Relaxed structures: MgCdZn2Te4

In MgCdZn2Te4, a fraction x of the Te atoms was replaced by Se. Every composition used one cell of 8 atoms with 4 of these sites, and the atoms and the lattice relaxed.

MgCdZn2Te3Se (Cm), relaxed in PBEsol:
{"group": "Cm", "cell": {"a": 8.687, "b": 8.625, "c": 7.577, "beta": 124.9}, "sites": [["Cd", "2a", 0.0079, 0.5, 0.9936], ["Mg", "2a", 0.4766, 0.5, 0.9854], ["Se", "2a", 0.1165, 0.5, 0.73], ["Te", "2a", 0.1159, 0, 0.7354], ["Te", "4b", 0.1361, 0.246, 0.2696], ["Zn", "4b", 0.0055, 0.2611, 0.5082]]}

MgCdZn2Te2Se2 (C2), relaxed in PBEsol:
{"group": "C2", "cell": {"a": 13.599, "b": 6.0, "c": 6.014, "beta": 116.18}, "sites": [["Cd", "2b", 0, 0.4778, 0.5], ["Mg", "2a", 0, 0.0324, 0], ["Se", "4c", 0.1356, 0.2454, 0.3833], ["Te", "4c", 0.133, 0.7524, 0.8879], ["Zn", "4c", 0.2499, 0.997, 0.728]]}

MgCdZn2TeSe3 (Cm), relaxed in PBEsol:
{"group": "Cm", "cell": {"a": 8.312, "b": 8.376, "c": 7.289, "beta": 124.75}, "sites": [["Cd", "2a", 0.0141, 0.5, 0.0065], ["Mg", "2a", 0.4915, 0.5, 0.0148], ["Se", "2a", 0.1192, 0.5, 0.7275], ["Se", "4b", 0.1349, 0.2469, 0.2676], ["Te", "2a", 0.1107, 0, 0.7323], ["Zn", "4b", 0.4974, 0.2392, 0.4919]]}
